Computed properties of YInN2 (I4/mmm)

This crystal was modelled from ScInN2 (P4/nmm; itself made from ScN by substitution) by replacing Sc by Y, then rearranging the Y and In atoms into a pattern of space group I4/mmm.

Method
PBE: plane-wave DFT, gave the structure
SevenNet-0: machine-learned potential, relaxed for itself
r2SCAN: meta-GGA DFT, at the PBE geometry

Computing times, on virtual CPUs of a shared Intel Xeon (Granite Rapids) server
Method | k-points | One run
PBE | 7×7×7 | 3 min on 1 CPU
r2SCAN | 7×7×7 | 85 s on 1 CPU
SevenNet-0 | n/a | under 1 s on 1 CPU
One run is the wall time to compute the 16-atom cell from scratch, at fixed geometry with those k-points, plus any analysis of its bands, orbitals and charges, which differs between methods.

Structure
Tetragonal, I4/mmm (No. 139), with a = 4.849 Å, c = 19.036 Å
N 8g (0, 1/2, 0.1232), 2b (0, 0, 1/2), 2a (0, 0, 0), 4e (0, 0, 0.2516)
Y 4d (0, 1/2, 1/4), 4e (0, 0, 0.3799)
In 4e (0, 0, 0.1248), 4c (0, 1/2, 0)

Y has 6 N at 2.29 to 2.44 Å; In has 6 N at 2.35 to 2.42 Å.

Properties
Property | PBE | SevenNet-0 | r2SCAN
Band gap (eV) | 0.64 | n/a | 1.01
Formation energy (eV/atom) | −0.671 | −0.759 | n/a
Volume per atom (Å³) | 13.99 | 14.02 | n/a
Bulk modulus (GPa) | n/a | 151 | n/a
Harmonic-mean electron mass (m_e) | 0.134 | n/a | 0.171

In PBE the gap is direct in this ordered cell; the valence edge is mainly N p; the conduction edge is mainly In s, N p and N s.

Stability
At 0 K, SevenNet-0 finds no imaginary vibration in a supercell of 64 atoms. In PBE another ordering, of space group P4/nmm, lies 18 meV/atom lower.